Mg4ZnCdS6 (C2/m)

This crystal was built from Mg2CdO3 (P-3m1) by replacing 50% of the Cd by Zn in an ordered pattern, then replacing O by S.

How was it computed?
Structure relaxed by PBEsol in our DFT code. Relaxed separately: the hybrid HSE06 (our DFT code) and the machine-learned potential MACE-MPA-0.

Computing times, on virtual CPUs of a shared AMD EPYC server
Method | k-points | One run
PBEsol (our DFT code) | 7×4×7 | 62 s on 1 CPU
r2SCAN (our DFT code) | 7×4×7 | 80 s on 1 CPU
HSE06 (our DFT code) | 4×3×4 | 70 s on 2 CPUs
MACE-MPA-0 | n/a | under 1 s on 1 CPU
One run is the wall time to compute the 12-atom cell from scratch, at fixed geometry with those k-points, plus any analysis of its bands, orbitals and charges, which differs between methods. Semilocal runs correct the energies, forces and stresses of HSE06 (our DFT code) for a coarse k-mesh, and a single run's time leaves them out.

The formation energy's elemental references include the S8 molecule. The HSE06 k-mesh is coarse, which can put its gap about 0.05 eV off.

Where are the atoms?
The crystal is monoclinic (C2/m). Its primitive cell in fractional coordinates:
a, b, c = 3.678, 6.378, 9.71 Å; α, β, γ = 109.27°, 100.92°, 90°
S 0.7485 0.752 0.497
S 0.2515 0.248 0.503
S 0.582 0.9257 0.164
S 0.0854 0.4058 0.1709
S 0.418 0.0743 0.836
S 0.9146 0.5942 0.8291
Mg 0.8349 0.1668 0.6698
Mg 0.3311 0.6664 0.6621
Mg 0.1651 0.8332 0.3302
Mg 0.6689 0.3336 0.3379
Zn 0 0 0
Cd 0.5 0.5 0

Mg has 6 S at 2.57 to 2.64 Å; Zn has 6 S at 2.55 to 2.56 Å; Cd has 6 S at 2.64 to 2.66 Å.

What does the calculation predict?
Property | PBEsol | HSE06 | MACE-MPA-0
Band gap (eV) | 1.57 | 2.65 | n/a
Formation energy (eV/atom) | −1.166 | −1.263 | −1.102
Volume per atom (Å³) | 17.55 | 17.83 | 18.11
Mean static permittivity | 23.8 | n/a | n/a
Bulk modulus (GPa) | 82 | 82 | 70
Harmonic-mean hole mass (m_e) | 0.81 | 0.79 | n/a

In PBEsol the gap is nearly direct; the valence edge is mainly S p; the conduction edge is mainly Mg s and Zn s. Local-orbital PBEsol in the program CP2K has no result, as its relaxation didn't settle in 14 steps.

What is known of its stability?
At 0 K, PBEsol finds no imaginary vibration at the zone centre.